Relaxed structures: Ba3PtAs4

In Ba3PtAs4, one Pt atom in 5 was replaced by Co, Pd or Au. All runs used one cell of 40 atoms, in which the atoms and the lattice relaxed.

Ba3PtAs4 (C2/m), relaxed in r2SCAN (our DFT code):
{"group": "C2/m", "cell": {"a": 7.78, "b": 16.196, "c": 5.133, "beta": 131.2}, "sites": [["As", "8j", 0.217, 0.1162, 0.7174], ["Ba", "2a", 0, 0, 0], ["Ba", "4h", 0, 0.3091, 0.5], ["Pt", "2b", 0, 0.5, 0]]}

Ba3PtAs4 (C2/m), relaxed in PBEsol (our DFT code):
{"group": "C2/m", "cell": {"a": 7.692, "b": 15.944, "c": 5.06, "beta": 131.09}, "sites": [["As", "8j", 0.2182, 0.1169, 0.7179], ["Ba", "2a", 0, 0, 0], ["Ba", "4h", 0, 0.3096, 0.5], ["Pt", "2b", 0, 0.5, 0]]}

Ba3PtAs4 (C2/m), relaxed in r2SCAN+rVV10 (our DFT code):
{"group": "C2/m", "cell": {"a": 7.738, "b": 16.078, "c": 5.107, "beta": 131.22}, "sites": [["As", "8j", 0.2167, 0.1165, 0.7176], ["Ba", "2a", 0, 0, 0], ["Ba", "4h", 0, 0.3094, 0.5], ["Pt", "2b", 0, 0.5, 0]]}

Ba3PtAs4 (C2/m), relaxed in HSE06 (VASP):
{"group": "C2/m", "cell": {"a": 7.715, "b": 16.244, "c": 5.145, "beta": 131.79}, "sites": [["As", "8j", 0.2175, 0.1163, 0.7185], ["Ba", "2a", 0, 0, 0], ["Ba", "4h", 0, 0.3076, 0.5], ["Pt", "2b", 0, 0.5, 0]]}

Co substituting for Pt in Ba3PtAs4 (C2/m), 1 in 5, spin-polarized, relaxed in r2SCAN (our DFT code):
{"group": "C2/m", "cell": {"a": 16.481, "b": 16.266, "c": 11.81, "beta": 129.98}, "sites": [["As", "8j", 0.0101, 0.1155, 0.266], ["As", "8j", 0.0866, 0.3834, 0.1336], ["As", "8j", 0.11, 0.3884, 0.6646], ["As", "8j", 0.1875, 0.1166, 0.5289], ["As", "8j", 0.2174, 0.1174, 0.0754], ["Ba", "2c", 0, 0, 0.5], ["Ba", "4g", 0, 0.1926, 0], ["Ba", "4i", 0.1018, 0.5, 0.9055], ["Ba", "4i", 0.1963, 0, 0.2968], ["Ba", "8j", 0.0993, 0.307, 0.4008], ["Ba", "8j", 0.2005, 0.1917, 0.7997], ["Co", "2d", 0, 0.5, 0.5], ["Pt", "4i", 0.1052, 0, 0.9073], ["Pt", "4i", 0.2018, 0.5, 0.3012]]}

Co substituting for Pt in Ba3PtAs4 (C2/m), 1 in 5, spin-polarized, relaxed in PBEsol (our DFT code) (doubtful):
{"group": "C2/m", "cell": {"a": 16.265, "b": 15.934, "c": 11.66, "beta": 129.72}, "sites": [["As", "8j", 0.0111, 0.1167, 0.2666], ["As", "8j", 0.0886, 0.382, 0.1319], ["As", "8j", 0.1065, 0.3897, 0.6598], ["As", "8j", 0.1868, 0.1177, 0.5313], ["As", "8j", 0.2174, 0.1166, 0.0759], ["Ba", "2c", 0, 0, 0.5], ["Ba", "4g", 0, 0.1901, 0], ["Ba", "4i", 0.0991, 0.5, 0.9017], ["Ba", "4i", 0.1992, 0, 0.3013], ["Ba", "8j", 0.1002, 0.3092, 0.3999], ["Ba", "8j", 0.1988, 0.1924, 0.7997], ["Co", "2d", 0, 0.5, 0.5], ["Pt", "4i", 0.1032, 0, 0.9039], ["Pt", "4i", 0.2005, 0.5, 0.3006]]}

Co substituting for Pt in Ba3PtAs4 (C2/m), 1 in 5, spin-polarized, relaxed in r2SCAN+rVV10 (our DFT code):
{"group": "C2/m", "cell": {"a": 16.405, "b": 16.158, "c": 11.751, "beta": 130.01}, "sites": [["As", "8j", 0.01, 0.1161, 0.2665], ["As", "8j", 0.0863, 0.3829, 0.1334], ["As", "8j", 0.1092, 0.3887, 0.6638], ["As", "8j", 0.1876, 0.1169, 0.5286], ["As", "8j", 0.2175, 0.1172, 0.0754], ["Ba", "2c", 0, 0, 0.5], ["Ba", "4g", 0, 0.192, 0], ["Ba", "4i", 0.1018, 0.5, 0.9059], ["Ba", "4i", 0.1961, 0, 0.2969], ["Ba", "8j", 0.0993, 0.3072, 0.4007], ["Ba", "8j", 0.2007, 0.1919, 0.7996], ["Co", "2d", 0, 0.5, 0.5], ["Pt", "4i", 0.1044, 0, 0.9062], ["Pt", "4i", 0.2021, 0.5, 0.3002]]}

Pd substituting for Pt in Ba3PtAs4 (C2/m), 1 in 5, relaxed in r2SCAN (our DFT code):
{"group": "C2/m", "cell": {"a": 16.46, "b": 16.23, "c": 11.81, "beta": 129.44}, "sites": [["As", "8j", 0.0126, 0.1154, 0.2692], ["As", "8j", 0.0869, 0.3842, 0.1318], ["As", "8j", 0.1149, 0.3841, 0.6729], ["As", "8j", 0.1874, 0.1163, 0.5298], ["As", "8j", 0.2131, 0.1174, 0.0699], ["Ba", "2c", 0, 0, 0.5], ["Ba", "4g", 0, 0.1921, 0], ["Ba", "4i", 0.1014, 0.5, 0.9021], ["Ba", "4i", 0.1987, 0, 0.2978], ["Ba", "8j", 0.0993, 0.3087, 0.4008], ["Ba", "8j", 0.2003, 0.1902, 0.7999], ["Pd", "2d", 0, 0.5, 0.5], ["Pt", "4i", 0.1021, 0, 0.9028], ["Pt", "4i", 0.2007, 0.5, 0.3015]]}

Pd substituting for Pt in Ba3PtAs4 (C2/m), 1 in 5, relaxed in PBEsol (our DFT code):
{"group": "C2/m", "cell": {"a": 16.245, "b": 15.984, "c": 11.652, "beta": 129.31}, "sites": [["As", "8j", 0.0124, 0.1165, 0.2687], ["As", "8j", 0.0871, 0.3832, 0.1318], ["As", "8j", 0.1136, 0.3836, 0.6706], ["As", "8j", 0.1877, 0.1168, 0.5307], ["As", "8j", 0.2127, 0.1177, 0.069], ["Ba", "2c", 0, 0, 0.5], ["Ba", "4g", 0, 0.1911, 0], ["Ba", "4i", 0.101, 0.5, 0.9016], ["Ba", "4i", 0.1991, 0, 0.2983], ["Ba", "8j", 0.0995, 0.309, 0.4006], ["Ba", "8j", 0.2003, 0.1902, 0.7999], ["Pd", "2d", 0, 0.5, 0.5], ["Pt", "4i", 0.101, 0, 0.9016], ["Pt", "4i", 0.2, 0.5, 0.3007]]}

Pd substituting for Pt in Ba3PtAs4 (C2/m), 1 in 5, relaxed in r2SCAN+rVV10 (our DFT code):
{"group": "C2/m", "cell": {"a": 16.369, "b": 16.126, "c": 11.747, "beta": 129.39}, "sites": [["As", "8j", 0.0127, 0.1157, 0.2692], ["As", "8j", 0.0868, 0.3839, 0.1318], ["As", "8j", 0.1149, 0.3839, 0.6728], ["As", "8j", 0.1873, 0.1166, 0.5298], ["As", "8j", 0.2133, 0.1177, 0.07], ["Ba", "2c", 0, 0, 0.5], ["Ba", "4g", 0, 0.1919, 0], ["Ba", "4i", 0.1014, 0.5, 0.9022], ["Ba", "4i", 0.1987, 0, 0.2978], ["Ba", "8j", 0.0993, 0.3087, 0.4008], ["Ba", "8j", 0.2004, 0.1901, 0.7999], ["Pd", "2d", 0, 0.5, 0.5], ["Pt", "4i", 0.1021, 0, 0.9028], ["Pt", "4i", 0.2007, 0.5, 0.3016]]}

Pd substituting for Pt in Ba3PtAs4 (C2/m), 1 in 5, relaxed in HSE06 (VASP):
{"group": "C2/m", "cell": {"a": 16.432, "b": 16.278, "c": 11.774, "beta": 130.11}, "sites": [["As", "8j", 0.0125, 0.1158, 0.2688], ["As", "8j", 0.086, 0.3842, 0.132], ["As", "8j", 0.1145, 0.3843, 0.6712], ["As", "8j", 0.187, 0.1161, 0.5299], ["As", "8j", 0.2131, 0.1171, 0.069], ["Ba", "2c", 0, 0, 0.5], ["Ba", "4g", 0, 0.1933, 0], ["Ba", "4i", 0.1018, 0.5, 0.9026], ["Ba", "4i", 0.1982, 0, 0.2971], ["Ba", "8j", 0.0995, 0.3073, 0.4008], ["Ba", "8j", 0.2008, 0.192, 0.8], ["Pd", "2d", 0, 0.5, 0.5], ["Pt", "4i", 0.1011, 0, 0.9015], ["Pt", "4i", 0.2009, 0.5, 0.3003]]}

Au substituting for Pt in Ba3PtAs4 (C2/m), 1 in 5, relaxed in r2SCAN (our DFT code):
{"group": "C2/m", "cell": {"a": 16.425, "b": 16.323, "c": 11.803, "beta": 129.2}, "sites": [["As", "8j", 0.0123, 0.1148, 0.2686], ["As", "8j", 0.0858, 0.3851, 0.1333], ["As", "8j", 0.1194, 0.3809, 0.6787], ["As", "8j", 0.1884, 0.1158, 0.5298], ["As", "8j", 0.211, 0.1186, 0.0668], ["Au", "2d", 0, 0.5, 0.5], ["Ba", "2c", 0, 0, 0.5], ["Ba", "4g", 0, 0.1939, 0], ["Ba", "4i", 0.1033, 0.5, 0.9038], ["Ba", "4i", 0.1972, 0, 0.2948], ["Ba", "8j", 0.0989, 0.3072, 0.4011], ["Ba", "8j", 0.2018, 0.1883, 0.8004], ["Pt", "4i", 0.103, 0, 0.9049], ["Pt", "4i", 0.2007, 0.5, 0.3023]]}

Au substituting for Pt in Ba3PtAs4 (C2/m), 1 in 5, relaxed in PBEsol (our DFT code):
{"group": "C2/m", "cell": {"a": 16.232, "b": 16.078, "c": 11.65, "beta": 129.22}, "sites": [["As", "8j", 0.0116, 0.1159, 0.268], ["As", "8j", 0.0863, 0.3841, 0.1336], ["As", "8j", 0.1172, 0.3805, 0.676], ["As", "8j", 0.1888, 0.1166, 0.5305], ["As", "8j", 0.2105, 0.1187, 0.0665], ["Au", "2d", 0, 0.5, 0.5], ["Ba", "2c", 0, 0, 0.5], ["Ba", "4g", 0, 0.193, 0], ["Ba", "4i", 0.1025, 0.5, 0.903], ["Ba", "4i", 0.1978, 0, 0.2961], ["Ba", "8j", 0.0992, 0.3074, 0.401], ["Ba", "8j", 0.2019, 0.1881, 0.8007], ["Pt", "4i", 0.1021, 0, 0.9031], ["Pt", "4i", 0.2, 0.5, 0.3023]]}

Au substituting for Pt in Ba3PtAs4 (C2/m), 1 in 5, relaxed in r2SCAN+rVV10 (our DFT code):
{"group": "C2/m", "cell": {"a": 16.347, "b": 16.204, "c": 11.743, "beta": 129.27}, "sites": [["As", "8j", 0.0123, 0.1153, 0.2691], ["As", "8j", 0.0853, 0.3848, 0.133], ["As", "8j", 0.1187, 0.3807, 0.6782], ["As", "8j", 0.1883, 0.1162, 0.5295], ["As", "8j", 0.211, 0.1187, 0.0668], ["Au", "2d", 0, 0.5, 0.5], ["Ba", "2c", 0, 0, 0.5], ["Ba", "4g", 0, 0.1932, 0], ["Ba", "4i", 0.1031, 0.5, 0.9034], ["Ba", "4i", 0.1975, 0, 0.2952], ["Ba", "8j", 0.0988, 0.3074, 0.4009], ["Ba", "8j", 0.2022, 0.1881, 0.8006], ["Pt", "4i", 0.1024, 0, 0.9039], ["Pt", "4i", 0.2005, 0.5, 0.3023]]}

Au substituting for Pt in Ba3PtAs4 (C2/m), 1 in 5, relaxed in HSE06 (VASP):
{"group": "C2/m", "cell": {"a": 16.401, "b": 16.337, "c": 11.783, "beta": 129.91}, "sites": [["As", "8j", 0.0117, 0.1156, 0.2691], ["As", "8j", 0.084, 0.3851, 0.1331], ["As", "8j", 0.1198, 0.381, 0.6772], ["As", "8j", 0.1883, 0.1156, 0.529], ["As", "8j", 0.2109, 0.1183, 0.0646], ["Au", "2d", 0, 0.5, 0.5], ["Ba", "2c", 0, 0, 0.5], ["Ba", "4g", 0, 0.1939, 0], ["Ba", "4i", 0.1037, 0.5, 0.9039], ["Ba", "4i", 0.1963, 0, 0.2936], ["Ba", "8j", 0.0984, 0.3065, 0.4007], ["Ba", "8j", 0.2034, 0.1895, 0.8005], ["Pt", "4i", 0.1002, 0, 0.9031], ["Pt", "4i", 0.2009, 0.5, 0.3006]]}
